Crystal record: HfTiSn3S5Se5 (P3m1)

HfTiSn3S5Se5 was modelled from Zr2Sn3S5Se5 (P3m1; itself made from SnSe2 by substitution) by replacing 50% of the Zr by Hf in an ordered pattern, then replacing Zr by Ti.

How was it computed?
PBE+D3(BJ): plane-wave DFT (GPAW), gave the structure
r2SCAN+rVV10: meta-GGA DFT (VASP), at the PBE+D3(BJ) geometry

Computing times, on virtual CPUs of a shared server
Method | k-points | One run
PBE+D3(BJ) (GPAW) | 8×8×1 | 2.3 min on 4 CPUs
r2SCAN+rVV10 (VASP) | 8×8×1 | not given
One run is the wall time to compute the 15-atom cell from scratch, at fixed geometry with those k-points, plus any analysis of its bands, orbitals and charges, which differs between methods.

The formation energy's elemental references include the S8 molecule.

Where are the atoms?
The crystal is trigonal (P3m1). Its primitive cell in POSCAR format:
HfTiSn3S5Se5
1.0
3.6812 0 0
-1.8406 3.188 0
0 0 29.3199
S Se Hf Ti Sn
5 5 1 1 3
Direct
0.6667 0.3333 0.1512
0.3333 0.6667 0.0547
0.6667 0.3333 0.3531
0.3333 0.6667 0.4411
0.3333 0.6667 0.8549
0.3333 0.6667 0.2573
0.6667 0.3333 0.5365
0.6667 0.3333 0.7487
0.3333 0.6667 0.6484
0.6667 0.3333 0.9515
0 0 0.007
0 0 0.397
0 0 0.2016
0 0 0.5924
0 0 0.8045

Hf has 3 S at 2.54 and 3 Se at 2.68 Å; Ti has 6 S at 2.49 Å.

What does the calculation predict?
Property | PBE+D3(BJ) | r2SCAN+rVV10
Band gap (eV) | 0.09 | 0.29
Formation energy (eV/atom) | −0.808 | n/a
Volume per atom (Å³) | 22.94 | n/a

The PBE+D3(BJ) gap is so narrow that the bands may be crossed or inverted.